Relaxed structures: RhCu2Al6

In RhCu2Al6 at 3 GPa, every Rh atom was replaced by Co, Ir or Pt. Each began in the structure of RhCu2Al6, and the atoms and the lattice relaxed at 3 GPa within its symmetry.

RhCu2Al6 (I4/mmm), at 3 GPa, relaxed in MS2 (GPAW):
{"group": "I4/mmm", "cell": {"a": 4.046, "c": 17.228}, "sites": [["Al", "4d", 0, 0.5, 0.25], ["Al", "8g", 0, 0.5, 0.0852], ["Cu", "4e", 0, 0, 0.169], ["Rh", "2b", 0, 0, 0.5]]}

RhCu2Al6 (I4/mmm), at 3 GPa, relaxed in PW91 (SIESTA):
{"group": "I4/mmm", "cell": {"a": 4.085, "c": 17.43}, "sites": [["Al", "4d", 0, 0.5, 0.25], ["Al", "8g", 0, 0.5, 0.0851], ["Cu", "4e", 0, 0, 0.1691], ["Rh", "2b", 0, 0, 0.5]]}

CoCu2Al6 (I4/mmm), at 3 GPa, relaxed in MS2 (GPAW):
{"group": "I4/mmm", "cell": {"a": 3.981, "c": 17.113}, "sites": [["Al", "4d", 0, 0.5, 0.25], ["Al", "8g", 0, 0.5, 0.0796], ["Co", "2b", 0, 0, 0.5], ["Cu", "4e", 0, 0, 0.167]]}

CoCu2Al6 (I4/mmm), at 3 GPa, relaxed in PW91 (SIESTA):
{"group": "I4/mmm", "cell": {"a": 4.017, "c": 17.301}, "sites": [["Al", "4d", 0, 0.5, 0.25], ["Al", "8g", 0, 0.5, 0.0793], ["Co", "2b", 0, 0, 0.5], ["Cu", "4e", 0, 0, 0.1667]]}

IrCu2Al6 (I4/mmm), at 3 GPa, relaxed in LDA (VASP):
{"group": "I4/mmm", "cell": {"a": 4.022, "c": 17.117}, "sites": [["Al", "4d", 0, 0.5, 0.25], ["Al", "8g", 0, 0.5, 0.0856], ["Cu", "4e", 0, 0, 0.1696], ["Ir", "2b", 0, 0, 0.5]]}

IrCu2Al6 (I4/mmm), at 3 GPa, relaxed in MS2 (GPAW):
{"group": "I4/mmm", "cell": {"a": 4.056, "c": 17.233}, "sites": [["Al", "4d", 0, 0.5, 0.25], ["Al", "8g", 0, 0.5, 0.0851], ["Cu", "4e", 0, 0, 0.1694], ["Ir", "2b", 0, 0, 0.5]]}

IrCu2Al6 (I4/mmm), at 3 GPa, relaxed in PW91 (SIESTA):
{"group": "I4/mmm", "cell": {"a": 4.097, "c": 17.428}, "sites": [["Al", "4d", 0, 0.5, 0.25], ["Al", "8g", 0, 0.5, 0.085], ["Cu", "4e", 0, 0, 0.1695], ["Ir", "2b", 0, 0, 0.5]]}

PtCu2Al6 (I4/mmm), at 3 GPa, relaxed in LDA (VASP):
{"group": "I4/mmm", "cell": {"a": 4.029, "c": 17.144}, "sites": [["Al", "4d", 0, 0.5, 0.25], ["Al", "8g", 0, 0.5, 0.0873], ["Cu", "4e", 0, 0, 0.1691], ["Pt", "2b", 0, 0, 0.5]]}

PtCu2Al6 (I4/mmm), at 3 GPa, relaxed in MS2 (GPAW):
{"group": "I4/mmm", "cell": {"a": 4.065, "c": 17.247}, "sites": [["Al", "4d", 0, 0.5, 0.25], ["Al", "8g", 0, 0.5, 0.087], ["Cu", "4e", 0, 0, 0.169], ["Pt", "2b", 0, 0, 0.5]]}

PtCu2Al6 (I4/mmm), at 3 GPa, relaxed in PW91 (SIESTA):
{"group": "I4/mmm", "cell": {"a": 4.106, "c": 17.45}, "sites": [["Al", "4d", 0, 0.5, 0.25], ["Al", "8g", 0, 0.5, 0.0871], ["Cu", "4e", 0, 0, 0.1691], ["Pt", "2b", 0, 0, 0.5]]}
